Relaxed structures: SbTaBi2Cl2

In SbTaBi2Cl2, every Cl atom was replaced by F, Br or I. Each began in the structure of SbTaBi2Cl2, and the atoms and the lattice relaxed within its symmetry.

SbTaBi2Cl2 (P-6m2), unstable to distortion according to a learned potential, relaxed in PBE+D3(BJ) (VASP):
{"group": "P-6m2", "cell": {"a": 3.33, "c": 14.933}, "sites": [["Bi", "2i", "2/3", "1/3", 0.3413], ["Cl", "2h", "1/3", "2/3", 0.1441], ["Sb", "1a", 0, 0, 0], ["Ta", "1b", 0, 0, 0.5]]}

SbTaBi2I2 (P-6m2), unstable to distortion according to a learned potential, relaxed in PBE+D3(BJ) (VASP):
{"group": "P-6m2", "cell": {"a": 3.601, "c": 15.185}, "sites": [["Bi", "2i", "2/3", "1/3", 0.3587], ["I", "2h", "1/3", "2/3", 0.1568], ["Sb", "1a", 0, 0, 0], ["Ta", "1b", 0, 0, 0.5]]}

SbTaBi2Br2 (P-6m2), held on the lattice of SbTaBi2Cl2, relaxed in PBE+D3(BJ) (VASP):
{"group": "P-6m2", "cell": {"a": 3.33, "c": 14.933}, "sites": [["Bi", "2i", "2/3", "1/3", 0.3443], ["Br", "2h", "1/3", "2/3", 0.1524], ["Sb", "1a", 0, 0, 0], ["Ta", "1b", 0, 0, 0.5]]}
